Computed properties of V6Pd3Ni2Ag (C2/m)

This crystal was modelled from V2PdCu (P4/mmm) by replacing Cu by Ag, then replacing 66.7% of the Ag by Ni in an ordered pattern.

How was it computed?
r2SCAN: meta-GGA DFT, gave the structure
HSE06: hybrid DFT, relaxed for itself
MACE-MPA-0: machine-learned potential, relaxed for itself

Computing times, on virtual CPUs of a shared AMD EPYC server
Method | k-points | One run
r2SCAN | 7×7×5 | 2.3 min on 1 CPU
HSE06 | 7×7×5 | 3 min on 8 CPUs
MACE-MPA-0 | n/a | under 1 s on 1 CPU
One run is the wall time to compute the 12-atom cell from scratch, at fixed geometry with those k-points, plus any analysis of its bands, orbitals and charges, which differs between methods.

The properties listed below are for a state with no moment on Ni. HSE06 tends to make a metal's bands too wide and its moments too large, so a GGA is often nearer to measurement. The density of states is a broadened average over interpolated bands, and can be 20% or more from the value at the Fermi level itself.

Where are the atoms?
The crystal is monoclinic (C2/m). Its primitive cell in fractional coordinates:
a, b, c = 5.218, 5.386, 6.509 Å; α, β, γ = 87.31°, 90°, 118.98°
V 0.5055 0.4984 0.0101
V 0.8278 0.1683 0.3232
V 0.1667 0.8333 0.6667
V 0.9929 0.4984 0.0101
V 0.3405 0.1683 0.3232
V 0.6667 0.8333 0.6667
Ni 0.833 0.666 0.3392
Ni 0.5003 0.0006 0.9942
Ag 0.1667 0.3333 0.6667
Pd 0.9955 0.9909 0.006
Pd 0.3379 0.6757 0.3273
Pd 0.6667 0.3333 0.6667

What is known of its stability?
At 0 K, PBEsol in a DFT program finds no imaginary vibration at the zone centre. Its r2SCAN energy of mixing from V2PdAg and V2PdNi in the P4/mmm structure is +15 meV/atom.

What does the calculation predict?
Property | Method and value
Formation energy (eV/atom) | r2SCAN gives −0.048, HSE06 gives −0.036, MACE-MPA-0 gives −0.050
Volume per atom (Å³) | r2SCAN gives 13.32, HSE06 gives 13.21, MACE-MPA-0 gives 13.71
Bulk modulus (GPa) | r2SCAN gives 206, MACE-MPA-0 gives 185
Density of states within 0.4 eV of E_F (states/eV per atom) | r2SCAN gives 0.94, HSE06 gives 0.61

It has no band gap in r2SCAN, and the states at the Fermi level are mainly V d. It has none in HSE06 either.